Sr2RuAuZn6 (C2/m)

This crystal was modelled from Sr2RuCuZn6 (C2/m) by replacing Cu by Au.

The geometry is from r2SCAN (our DFT code, 500 eV cutoff) under symmetry constraints. Single-point runs followed with BEEF-vdW (VASP). Values from PBEsol (our DFT code) follow a separate relaxation.

Computing times, on virtual CPUs of a shared Intel Xeon server
Method | k-points | One run
r2SCAN (our DFT code) | 6×6×5 | 3.2 min on 2 CPUs
r2SCAN (VASP) | 6×6×5 | not given
PBEsol (our DFT code) | 6×6×5 | 4.1 min on 1 CPU
BEEF-vdW (VASP) | 6×6×5 | not given
r2SCAN+SOC (our DFT code) | 6×6×5 | 5.4 min on 4 CPUs
HSE06 (our DFT code) | 6×6×5 | 3.2 min on 8 CPUs
HSE12s (our DFT code) | 6×6×5 | 3.4 min on 8 CPUs
One run is the wall time to compute the 10-atom cell from scratch, at fixed geometry with those k-points, plus any analysis of its bands, orbitals and charges, which differs between methods.

A machine-learned potential finds that this structure, once disturbed, distorts and gains at least 41 meV per atom. BEEF-vdW is a GGA with nonlocal correlation for dispersion forces, fitted with surface chemistry in mind. The density of states is a broadened average over interpolated bands, and can be 20% or more from the value at the Fermi level itself.

Formation energy (eV/atom): r2SCAN gives −0.240, PBEsol gives −0.160
Volume per atom (Å³): r2SCAN gives 22.18, PBEsol gives 21.71
Density of states at E_F (states/eV per atom): r2SCAN gives 0.34, PBEsol gives 0.44, BEEF-vdW gives 0.41
Highest phonon at Γ (cm⁻¹): PBEsol gives 316

It has no band gap in r2SCAN.

At 0 K, PBEsol finds almost no stiffness against one strain. The hybrid HSE06 in our DFT code and the hybrid HSE12s in our DFT code relax the crystal into a higher symmetry, or very nearly so.

data_Sr2RuAuZn6
_symmetry_space_group_name_H-M 'C2/m'
_symmetry_Int_Tables_number 12
_cell_length_a 11.264
_cell_length_b 6.624
_cell_length_c 6.984
_cell_angle_alpha 90
_cell_angle_beta 121.66
_cell_angle_gamma 90
loop_
_atom_site_label
_atom_site_fract_x
_atom_site_fract_y
_atom_site_fract_z
Au1 0 0.5 0.5
Zn1 0.2417 0 0.3006
Zn2 0.0277 0.2092 0.3036
Sr1 0.71 0 0.1382
Ru1 0 0 0